Computed properties of HfFeIrTl (F-43m)

This crystal was modelled from TiFeIrIn (F-43m) by replacing Ti by Hf, then replacing In by Tl.

How was it computed?
The geometry is from r2SCAN (our DFT code, 500 eV cutoff) under symmetry constraints. Single-point runs followed with PBEsol+SOC (VASP). Values from PBEsol (our DFT code) follow a separate relaxation.

Computing times, on virtual CPUs of a shared Intel Xeon server
Method | k-points | One run
r2SCAN (our DFT code) | 10×10×10 | 2.5 min on 1 CPU
r2SCAN (VASP) | 10×10×10 | not given
PBEsol (our DFT code) | 10×10×10 | 77 s on 1 CPU
PBEsol+SOC (VASP) | 10×10×10 | not given
revTPSS (VASP) | 10×10×10 | not given
TM (VASP) | 10×10×10 | not given
HSE06 (our DFT code) | 10×10×10 | 1.7 min on 8 CPUs
HISS (our DFT code) | 10×10×10 | 1.9 min on 8 CPUs
RPA@r2SCAN (VASP) | n/a | not given
PBEsol+DMFT (w2dynamics) | 16×16×16 | not given
One run is the wall time to compute the 4-atom cell from scratch, at fixed geometry with those k-points, plus any analysis of its bands, orbitals and charges, which differs between methods. The RPA's time for a cell covers about twenty starts of its program, on the primitive cell and several k-meshes, which count as one run. DMFT's k-points and times are for primitive cells, which can have fewer atoms, and one run covers its bands and all the iterations of its loop.

The properties listed below are for a state with no moment on Fe. Bulk HfFeIrTl was computed without spin, since parallel spins gain little or nothing in it. At its relaxed geometry under PBEsol, an antiparallel start keeps its moments and ends about 5 meV per magnetic atom lower, which may be the k-mesh's error, so whether it is magnetic is left open. The density of states is a broadened average over interpolated bands, and can be 20% or more from the value at the Fermi level itself.

Where are the atoms?
The crystal is cubic (F-43m). Its primitive cell in extended XYZ format, in Å:
4
Lattice="-3.1984 -2.2616 -2.2616 0 -4.5232 0 -3.1984 -2.2616 2.2616" pbc="T T T"
Hf 0 0 0
Fe -4.798 -6.785 0
Tl -3.198 -4.523 0
Ir -1.599 -2.262 0

What does the calculation predict?
Property | Method and value
Formation energy (eV/atom) | r2SCAN gives −0.011, PBEsol gives −0.105
Volume per atom (Å³) | r2SCAN gives 16.36, PBEsol gives 16.07
Bulk modulus (GPa) | PBEsol gives 199
Density of states at E_F (states/eV per atom) | r2SCAN gives 0.31, PBEsol gives 0.36, PBEsol+SOC gives 0.38
Shear modulus (GPa) | PBEsol gives 80
Debye temperature from elasticity (K) | PBEsol gives 292

It has no band gap in r2SCAN, and the states at the Fermi level are mainly Fe d. The machine-learned potential MACE-MPA-0 disagrees on the shear modulus, giving 57 GPa. The hybrid HSE06 in our DFT code disagrees on the shear modulus, giving 102 GPa. Dynamical mean-field theory (PBEsol+DMFT in w2dynamics; U = 6.6 eV and J = 0.82 eV on Fe d) describes the paramagnet at 600 K. Such results depend on U and J. The paramagnet is a Fermi liquid. It has a mass enhancement of 2.1 and unscreened d moments of up to 0.8 μB.

What is known of its stability?
At 0 K, r2SCAN finds no imaginary vibration at the zone centre. The RPA's numerical error is about 5 meV per atom in a crystal with a clear gap and 15 in one without, or at times three times that, so it doesn't resolve smaller differences. Its formation energies count from magnetic elements whose own energies can be 0.1 to 0.2 eV per atom off. In RPA@r2SCAN (VASP), at the r2SCAN geometry, this crystal's formation energy from the elements is −0.137 eV/atom.